Crystal record: Y3Ti5CdSi6 (P31m)

This crystal was built from YAl2Si2 (P-3m1) by replacing Al by Ti, then replacing 16.7% of the Ti by Cd in an ordered pattern.

PBEsol: plane-wave DFT, gave the structure
PET-OMat-S: machine-learned potential, relaxed for itself
r2SCAN: meta-GGA DFT, at the PBEsol geometry

Computing times, on virtual CPUs of a shared Intel Xeon (Granite Rapids) server
Method | k-points | One run
PBEsol | 6×6×5 | 2.1 min on 4 CPUs
r2SCAN | 6×6×5 | 6.5 min on 2 CPUs
PET-OMat-S | n/a | under 1 s on 1 CPU
One run is the wall time to compute the 15-atom cell from scratch, at fixed geometry with those k-points, plus any analysis of its bands, orbitals and charges, which differs between methods.

The density of states is a broadened average over interpolated bands, and can be 20% or more from the value at the Fermi level itself. The spins were started parallel, and another order may lie lower.

Property | PBEsol | PET-OMat-S | r2SCAN
Formation energy (eV/atom) | −0.398 | −0.379 | n/a
Spin moment per atom (μB) | 0.26 | n/a | 0.36
Volume per atom (Å³) | 20.46 | 21.17 | n/a
Bulk modulus (GPa) | n/a | 82 | n/a
Density of states within 0.4 eV of E_F (states/eV per atom) | 0.77 | n/a | 0.48

It has no band gap in PBEsol, and the states at the Fermi level are mainly Ti d.

At 0 K, PET-OMat-S finds no imaginary vibration in a supercell of 30 atoms. Its PBEsol energy of mixing from YTi2Si2 and YCd2Si2 in the P-3m1 structure is −4 meV/atom.

The crystal is trigonal, P31m (No. 157), with a = 7.139 Å, c = 6.955 Å. Its sites are Cd 1a (0, 0, 0.358); Ti 2b (1/3, 2/3, 0.380), 3c (0, 0.6643, 0.624); Si 1a (0, 0, 0.753), 2b (1/3, 2/3, 0.758), 3c (0, 0.6525, 0.247); Y 3c (0, 0.3311, 0.001).